Relaxed structures: BaRu2Ge2

Biaxial strain was applied to BaRu2Ge2 in the (010) plane. Positive strain is tensile. The atoms and the rest of the lattice relaxed, so that the only stress is the imposed one.

BaRu2Ge2 (Fddd), relaxed in r2SCAN (VASP):
{"group": "Fddd", "origin": 2, "cell": {"a": 6.478, "b": 10.576, "c": 12.622}, "sites": [["Ba", "8b", 0.125, 0.125, 0.625], ["Ge", "16f", 0.125, 0.3014, 0.125], ["Ru", "16g", 0.125, 0.125, 0.0012]]}

BaRu2Ge2 (Fddd), relaxed in PBEsol (VASP):
{"group": "Fddd", "origin": 2, "cell": {"a": 6.303, "b": 10.494, "c": 12.719}, "sites": [["Ba", "8b", 0.125, 0.125, 0.625], ["Ge", "16f", 0.125, 0.3031, 0.125], ["Ru", "16g", 0.125, 0.125, 0.0033]]}

BaRu2Ge2 (Fddd), -1.5% biaxial strain in the (010) plane, relaxed in r2SCAN (VASP):
{"group": "Fddd", "origin": 2, "cell": {"a": 6.381, "b": 10.71, "c": 12.432}, "sites": [["Ba", "8b", 0.125, 0.125, 0.625], ["Ge", "16f", 0.125, 0.3018, 0.125], ["Ru", "16g", 0.125, 0.125, 0.0025]]}

BaRu2Ge2 (Fddd), -1.5% biaxial strain in the (010) plane, relaxed in PBEsol (VASP):
{"group": "Fddd", "origin": 2, "cell": {"a": 6.208, "b": 10.629, "c": 12.528}, "sites": [["Ba", "8b", 0.125, 0.125, 0.625], ["Ge", "16f", 0.125, 0.3037, 0.125], ["Ru", "16g", 0.125, 0.125, 0.0047]]}

BaRu2Ge2 (Fddd), +1.5% biaxial strain in the (010) plane, relaxed in r2SCAN (VASP):
{"group": "Fddd", "origin": 2, "cell": {"a": 6.575, "b": 10.45, "c": 12.811}, "sites": [["Ba", "8b", 0.125, 0.125, 0.625], ["Ge", "16f", 0.125, 0.3006, 0.125], ["Ru", "16g", 0.125, 0.125, 0.2502]]}

BaRu2Ge2 (Fddd), +1.5% biaxial strain in the (010) plane, relaxed in PBEsol (VASP):
{"group": "Fddd", "origin": 2, "cell": {"a": 6.397, "b": 10.364, "c": 12.91}, "sites": [["Ba", "8b", 0.125, 0.125, 0.625], ["Ge", "16f", 0.125, 0.3022, 0.125], ["Ru", "16g", 0.125, 0.125, 0.0017]]}

BaRu2Ge2 (Fddd), +3% biaxial strain in the (010) plane, relaxed in r2SCAN (VASP):
{"group": "Fddd", "origin": 2, "cell": {"a": 6.672, "b": 10.328, "c": 13.0}, "sites": [["Ba", "8b", 0.125, 0.125, 0.625], ["Ge", "16f", 0.125, 0.2997, 0.125], ["Ru", "16g", 0.125, 0.125, 0.2517]]}

BaRu2Ge2 (Fddd), +3% biaxial strain in the (010) plane, relaxed in PBEsol (VASP):
{"group": "Fddd", "origin": 2, "cell": {"a": 6.492, "b": 10.24, "c": 13.1}, "sites": [["Ba", "8b", 0.125, 0.125, 0.625], ["Ge", "16f", 0.125, 0.3009, 0.125], ["Ru", "16g", 0.125, 0.125, 0]]}

BaRu2Ge2 (Fddd), +3% biaxial strain in the (010) plane, other dimensions held, relaxed in r2SCAN (VASP):
{"group": "Fddd", "origin": 2, "cell": {"a": 6.672, "b": 10.576, "c": 13.0}, "sites": [["Ba", "8b", 0.125, 0.125, 0.625], ["Ge", "16f", 0.125, 0.2986, 0.125], ["Ru", "16g", 0.125, 0.125, 0.251]]}

BaRu2Ge2 (Fddd), +3% biaxial strain in the (010) plane, other dimensions held, relaxed in PBEsol (VASP):
{"group": "Fddd", "origin": 2, "cell": {"a": 6.492, "b": 10.493, "c": 13.1}, "sites": [["Ba", "8b", 0.125, 0.125, 0.625], ["Ge", "16f", 0.125, 0.2998, 0.125], ["Ru", "16g", 0.125, 0.125, 0.0007]]}
